Relaxed structures: Ti6CoS2

One point defect at a time was put into Ti6CoS2: Ti vacancy (11-fold site); Co-on-Ti antisite (11-fold site). The perfect cell has 27 atoms. Its lattice was held, and the atoms relaxed.

A neutral Ti vacancy (11-fold site) in Ti6CoS2 (P31m), 27-atom cell, relaxed in r2SCAN:
26
Lattice="3.3613 -5.8219 3.3032 3.3613 5.8219 3.3032 -6.7226 0 3.3032" pbc="T T T"
Co -0.083 0 0.115
Ti 0.885 -1.484 1.6
Ti 0.885 1.484 1.6
Ti -1.881 0 1.748
Co -0.075 0 3.179
Ti 1.97 -3.394 3.303
Ti -1.394 -2.496 3.292
Ti 2.838 0 3.335
Ti -1.394 2.496 3.292
Ti 1.97 3.394 3.303
Ti -1.756 0 4.848
S -3.341 -1.991 4.945
Ti 0.827 -1.418 4.892
Ti 0.827 1.418 4.892
S -3.341 1.991 4.945
S -0.004 -3.813 4.958
S 3.364 -1.936 4.95
Ti 5.034 0 4.959
S 3.364 1.936 4.95
S -0.004 3.813 4.958
Ti -2.448 -4.391 5.089
Ti -2.448 4.391 5.089
Ti 2.816 0 6.534
Ti -1.386 -2.331 6.613
Ti -1.386 2.331 6.613
Co 0.073 0 6.653

A neutral Ti vacancy (11-fold site) in Ti6CoS2 (P31m), 27-atom cell, relaxed in PBEsol:
26
Lattice="3.3349 -5.7762 3.265 3.3349 5.7762 3.265 -6.6698 0 3.265" pbc="T T T"
Co -0.092 0 0.113
Ti 0.886 -1.479 1.58
Ti 0.886 1.479 1.58
Ti -1.881 0 1.74
Co -0.069 0 3.15
Ti 1.955 -3.364 3.269
Ti -1.378 -2.479 3.253
Ti 2.818 0 3.296
Ti -1.378 2.479 3.253
Ti 1.955 3.364 3.269
Ti 0.829 -1.417 4.838
Ti -1.764 0 4.786
Ti 0.829 1.417 4.838
S -0.004 -3.783 4.907
S -3.315 -1.98 4.88
S 3.338 -1.92 4.893
Ti 4.989 0 4.9
S 3.338 1.92 4.893
S -3.315 1.98 4.88
S -0.004 3.783 4.907
Ti -2.424 -4.35 5.027
Ti -2.424 4.35 5.027
Ti -1.376 -2.317 6.535
Ti 2.794 0 6.458
Ti -1.376 2.317 6.535
Co 0.065 0 6.568

A neutral Co-on-Ti antisite (11-fold site) in Ti6CoS2 (P31m), 27-atom cell, relaxed in r2SCAN:
27
Lattice="3.3613 -5.8219 3.3032 3.3613 5.8219 3.3032 -6.7226 0 3.3032" pbc="T T T"
Co 0.004 -0.008 0.13
Ti 0.919 1.501 1.607
Ti 0.837 -1.492 1.694
Ti -1.869 0.042 1.765
Co -0.077 0.062 3.213
Ti 1.998 -3.361 3.325
Ti -1.451 -2.442 3.316
Ti 2.834 0.03 3.321
Ti -1.372 2.553 3.306
Ti 1.957 3.422 3.335
Co -4.095 -0.752 3.361
Ti -1.817 0.041 4.802
Ti 0.827 -1.369 4.899
Ti 0.818 1.478 4.924
S -0.025 3.839 4.94
S 0.009 -3.745 4.968
S -3.353 -2.024 5.009
S 3.371 -1.894 4.969
Ti 5.03 0.035 5.018
S 3.351 1.947 4.971
S -3.336 2.053 4.955
Ti -2.519 4.413 5.025
Ti -2.43 -4.388 5.087
Ti -1.402 -2.282 6.601
Ti 2.798 0.02 6.59
Co -0.013 0.078 6.621
Ti -1.406 2.362 6.629

A neutral Co-on-Ti antisite (11-fold site) in Ti6CoS2 (P31m), 27-atom cell, relaxed in PBEsol:
27
Lattice="3.3349 -5.7762 3.265 3.3349 5.7762 3.265 -6.6698 0 3.265" pbc="T T T"
Co -0.004 -0.011 0.118
Ti 0.915 1.49 1.586
Ti 0.831 -1.485 1.677
Ti -1.86 0.044 1.749
Co -0.073 0.06 3.191
Ti 1.981 -3.332 3.289
Ti -1.437 -2.422 3.279
Co -4.059 -0.723 3.321
Ti 2.811 0.031 3.285
Ti -1.357 2.531 3.264
Ti 1.944 3.391 3.293
Ti -1.815 0.04 4.754
S 0.01 -3.723 4.918
S 3.345 -1.881 4.911
Ti 0.828 -1.371 4.851
Ti 0.821 1.478 4.874
S 3.325 1.934 4.913
S -3.312 2.028 4.889
S -0.022 3.815 4.882
Ti -2.405 -4.346 5.025
S -3.331 -2.007 4.951
Ti 4.981 0.036 4.951
Ti -2.495 4.367 4.956
Ti -1.395 -2.272 6.528
Ti 2.78 0.019 6.51
Co -0.016 0.075 6.54
Ti -1.398 2.354 6.552
